Crystal record: Ti2AgIn (P4mm)

The starting structure is that of ZrAg (P4/nmm), with half of the Ag replaced by In and Zr replaced by Ti in one ordered arrangement.

The geometry is from LDA (our DFT code, 420 eV cutoff) under symmetry constraints. Values from the machine-learned potential PET-OMat-S follow a separate relaxation.

Computing times, on virtual CPUs of a shared Intel Xeon (Granite Rapids) server
Method | k-points | One run
LDA (our DFT code) | 11×11×6 | 55 s on 1 CPU
r2SCAN+rVV10 (VASP) | 11×11×6 | not given
PET-OMat-S | n/a | under 1 s on 1 CPU
One run is the wall time to compute the 4-atom cell from scratch, at fixed geometry with those k-points, plus any analysis of its bands, orbitals and charges, which differs between methods.

The density of states is a broadened average over interpolated bands, and can be 20% or more from the value at the Fermi level itself. The Fermi velocity is from interpolated bands, which at times puts it 10 to 20% too low.

The crystal is tetragonal (P4mm). Its primitive cell in POSCAR format:
Ti2AgIn
1.0
3.2832 0 0
0 0 -3.2832
0 6.3213 0
Ti Ag In
2 1 1
Direct
0.5 0.5 0.8843
0 0 0.1091
0 0 0.6338
0.5 0.5 0.3728

Formation energy (eV/atom): LDA gives −0.073, PET-OMat-S gives −0.057
Volume per atom (Å³): LDA gives 17.04, PET-OMat-S gives 18.52
Density of states at E_F (states/eV per atom): LDA gives 1.00
Highest phonon at Γ (cm⁻¹): LDA gives 270, PET-OMat-S gives 272
Mean Fermi velocity (10⁵ m/s): LDA gives 2.6

It has no band gap in LDA, and the states at the Fermi level are mainly Ti d. r2SCAN in our DFT code has no result, as it relaxes the parent to another structure.

At 0 K, LDA finds it unstable against strain, though local-orbital LDA in the program CP2K finds no imaginary vibration at the zone centre.